Relaxed structures: Co

In pure Co, one Co atom in 36 was replaced by Al or Ge. All runs used one cell of 36 atoms, in which the atoms and the lattice relaxed.

Co (P63/mmc), spin-polarized, relaxed in r2SCAN:
{"group": "P6_3/mmc", "cell": {"a": 2.466, "c": 4.016}, "sites": [["Co", "2d", "1/3", "2/3", 0.75]]}

Co (P63/mmc), spin-polarized, relaxed in r2SCAN+rVV10:
{"group": "P6_3/mmc", "cell": {"a": 2.458, "c": 4.004}, "sites": [["Co", "2c", "1/3", "2/3", 0.25]]}

Al substituting for Co in Co (P63/mmc), 1 in 36, spin-polarized, relaxed in r2SCAN:
{"group": "P-6m2", "cell": {"a": 7.425, "c": 8.06}, "sites": [["Al", "1a", 0, 0, 0], ["Co", "1b", 0, 0, 0.5], ["Co", "1c", "1/3", "2/3", 0], ["Co", "1d", "1/3", "2/3", 0.5], ["Co", "1e", "2/3", "1/3", 0], ["Co", "1f", "2/3", "1/3", 0.5], ["Co", "6l", 0.0004, 0.3381, 0], ["Co", "6m", 0.3337, 0.0002, 0.5], ["Co", "6n", 0.1123, 0.5561, 0.2506], ["Co", "6n", 0.1124, 0.2247, 0.255], ["Co", "6n", 0.4445, 0.2223, 0.2489]]}

Al substituting for Co in Co (P63/mmc), 1 in 36, spin-polarized, relaxed in PBEsol:
{"group": "P-6m2", "cell": {"a": 7.381, "c": 7.961}, "sites": [["Al", "1a", 0, 0, 0], ["Co", "1b", 0, 0, 0.5], ["Co", "1c", "1/3", "2/3", 0], ["Co", "1d", "1/3", "2/3", 0.5], ["Co", "1e", "2/3", "1/3", 0], ["Co", "1f", "2/3", "1/3", 0.5], ["Co", "6l", 0.0002, 0.3374, 0], ["Co", "6m", 0.0001, 0.334, 0.5], ["Co", "6n", 0.1116, 0.5558, 0.2503], ["Co", "6n", 0.1123, 0.2247, 0.2547], ["Co", "6n", 0.4441, 0.2221, 0.2495]]}

Al substituting for Co in Co (P63/mmc), 1 in 36, spin-polarized, relaxed in r2SCAN+rVV10:
{"group": "P-6m2", "cell": {"a": 7.4, "c": 8.031}, "sites": [["Al", "1a", 0, 0, 0], ["Co", "1b", 0, 0, 0.5], ["Co", "1c", "1/3", "2/3", 0], ["Co", "1d", "1/3", "2/3", 0.5], ["Co", "1e", "2/3", "1/3", 0], ["Co", "1f", "2/3", "1/3", 0.5], ["Co", "6l", 0.0003, 0.3379, 0], ["Co", "6m", 0.3337, 0.0002, 0.5], ["Co", "6n", 0.1122, 0.5561, 0.2506], ["Co", "6n", 0.1123, 0.2247, 0.2549], ["Co", "6n", 0.4446, 0.2223, 0.249]]}

Ge substituting for Co in Co (P63/mmc), 1 in 36, spin-polarized, relaxed in r2SCAN:
{"group": "P-6m2", "cell": {"a": 7.431, "c": 8.052}, "sites": [["Co", "1b", 0, 0, 0.5], ["Co", "1c", "1/3", "2/3", 0], ["Co", "1d", "1/3", "2/3", 0.5], ["Co", "1e", "2/3", "1/3", 0], ["Co", "1f", "2/3", "1/3", 0.5], ["Co", "6l", 0.3383, 0.0001, 0], ["Co", "6m", 0.0001, 0.3335, 0.5], ["Co", "6n", 0.112, 0.556, 0.2505], ["Co", "6n", 0.1124, 0.2248, 0.2545], ["Co", "6n", 0.4456, 0.2228, 0.2501], ["Ge", "1a", 0, 0, 0]]}

Ge substituting for Co in Co (P63/mmc), 1 in 36, spin-polarized, relaxed in PBEsol:
{"group": "P-6m2", "cell": {"a": 7.382, "c": 7.958}, "sites": [["Co", "1b", 0, 0, 0.5], ["Co", "1c", "1/3", "2/3", 0], ["Co", "1d", "1/3", "2/3", 0.5], ["Co", "1e", "2/3", "1/3", 0], ["Co", "1f", "2/3", "1/3", 0.5], ["Co", "6l", 0.3378, 0.0004, 0], ["Co", "6m", 0.0004, 0.334, 0.5], ["Co", "6n", 0.1115, 0.5558, 0.2503], ["Co", "6n", 0.1123, 0.2245, 0.2543], ["Co", "6n", 0.4449, 0.2225, 0.2503], ["Ge", "1a", 0, 0, 0]]}

Ge substituting for Co in Co (P63/mmc), 1 in 36, spin-polarized, relaxed in r2SCAN+rVV10:
{"group": "P-6m2", "cell": {"a": 7.406, "c": 8.025}, "sites": [["Co", "1b", 0, 0, 0.5], ["Co", "1c", "1/3", "2/3", 0], ["Co", "1d", "1/3", "2/3", 0.5], ["Co", "1e", "2/3", "1/3", 0], ["Co", "1f", "2/3", "1/3", 0.5], ["Co", "6l", 0.338, 0.0001, 0], ["Co", "6m", 0.0002, 0.3335, 0.5], ["Co", "6n", 0.112, 0.556, 0.2505], ["Co", "6n", 0.1123, 0.2247, 0.2545], ["Co", "6n", 0.4456, 0.2228, 0.2501], ["Ge", "1a", 0, 0, 0]]}
